Crystal record: BiMnO2S (P4mm)

BiMnO2S was built from BiCoO2S (P4mm; itself made from BiCoO3 by substitution) by replacing Co by Mn.

PBE: plane-wave DFT, gave the structure
MACE-MPA-0: machine-learned potential, relaxed for itself

Computing times, on virtual CPUs of a shared Intel Xeon (Granite Rapids) server
Method | k-points | One run
PBE | 9×9×7 | 67 s on 1 CPU
r2SCAN+rVV10 | 9×9×7 | 2.1 min on 1 CPU
HSEsol | 5×5×4 | 1.9 min on 2 CPUs
MACE-MPA-0 | n/a | under 1 s on 1 CPU
One run is the wall time to compute the 5-atom cell from scratch, at fixed geometry with those k-points, plus any analysis of its bands, orbitals and charges, which differs between methods.

The density of states is a broadened average over interpolated bands, and can be 20% or more from the value at the Fermi level itself. The formation energy's elemental references include antiferromagnetic fcc Mn and the S8 molecule. Bulk BiMnO2S was computed with parallel spins. At its relaxed geometry under PBE, the lower of two antiparallel starts ends within 15 meV per magnetic atom, so the true order is left open.

The crystal is tetragonal (P4mm). Its primitive cell in JSON:
{"lattice_angstrom": [[3.8028, 0.0, 0.0], [0.0, 3.8028, 0.0], [0.0, 0.0, 5.6692]], "species": ["O", "O", "S", "Mn", "Bi"], "fractional": [[0.5, 0.0, 0.7125], [0.0, 0.5, 0.7125], [0.5, 0.5, 0.1996], [0.5, 0.5, 0.6247], [0.0, 0.0, 0.9792]]}

At 0 K, MACE-MPA-0 finds no imaginary vibration in a supercell of 40 atoms.

Property | Method and value
Formation energy (eV/atom) | PBE gives −1.120
Spin moment per atom (μB) | PBE gives 0.80
Volume per atom (Å³) | PBE gives 16.40, MACE-MPA-0 gives 16.37
Bulk modulus (GPa) | MACE-MPA-0 gives 103
Density of states at E_F (states/eV per atom) | PBE gives 0.13

It has no band gap in PBE, and the states at the Fermi level are mainly Mn d and O p.